Relaxed structures: C2CuN2Se2

In C2CuN2Se2 at 0.5 GPa, every Cu atom was replaced by Zn or Cd. Each began in the structure of C2CuN2Se2, and the atoms and the lattice relaxed at 0.5 GPa within its symmetry.

C2ZnN2Se2 (C2/m), at 0.5 GPa, relaxed in r2SCAN+D3(BJ) (our DFT code):
{"group": "C2/m", "cell": {"a": 12.09, "b": 3.652, "c": 5.753, "beta": 93.33}, "sites": [["C", "4i", 0.1265, 0.5, 0.4525], ["N", "4i", 0.1229, 0.5, 0.6539], ["Se", "4i", 0.1379, 0.5, 0.1377], ["Zn", "2a", 0, 0, 0]]}

C2ZnN2Se2 (C2/m), at 0.5 GPa, relaxed in rVV10 (our DFT code):
{"group": "C2/m", "cell": {"a": 12.179, "b": 3.729, "c": 5.787, "beta": 93.29}, "sites": [["C", "4i", 0.1289, 0.5, 0.4535], ["N", "4i", 0.1256, 0.5, 0.6554], ["Se", "4i", 0.1401, 0.5, 0.1348], ["Zn", "2a", 0, 0, 0]]}

C2ZnN2Se2 (C2/m), at 0.5 GPa, relaxed in LDA (CP2K):
{"group": "C2/m", "cell": {"a": 11.796, "b": 3.62, "c": 5.62, "beta": 92.57}, "sites": [["C", "4i", 0.1278, 0.5, 0.4545], ["N", "4i", 0.1243, 0.5, 0.6622], ["Se", "4i", 0.1395, 0.5, 0.1316], ["Zn", "2a", 0, 0, 0]]}

C2CdN2Se2 (C2/m), at 0.5 GPa, relaxed in r2SCAN+D3(BJ) (our DFT code):
{"group": "C2/m", "cell": {"a": 12.316, "b": 3.808, "c": 5.791, "beta": 91.62}, "sites": [["C", "4i", 0.1272, 0.5, 0.4635], ["Cd", "2a", 0, 0, 0], ["N", "4i", 0.1181, 0.5, 0.663], ["Se", "4i", 0.1459, 0.5, 0.1532]]}

C2CdN2Se2 (C2/m), at 0.5 GPa, relaxed in rVV10 (our DFT code):
{"group": "C2/m", "cell": {"a": 12.34, "b": 3.898, "c": 5.83, "beta": 91.6}, "sites": [["C", "4i", 0.1304, 0.5, 0.4629], ["Cd", "2a", 0, 0, 0], ["N", "4i", 0.1226, 0.5, 0.663], ["Se", "4i", 0.1477, 0.5, 0.1486]]}

C2CdN2Se2 (C2/m), at 0.5 GPa, relaxed in LDA (CP2K):
{"group": "C2/m", "cell": {"a": 11.953, "b": 3.814, "c": 5.675, "beta": 91.33}, "sites": [["C", "4i", 0.1305, 0.5, 0.4614], ["Cd", "2a", 0, 0, 0], ["N", "4i", 0.1235, 0.5, 0.6669], ["Se", "4i", 0.1471, 0.5, 0.1433]]}
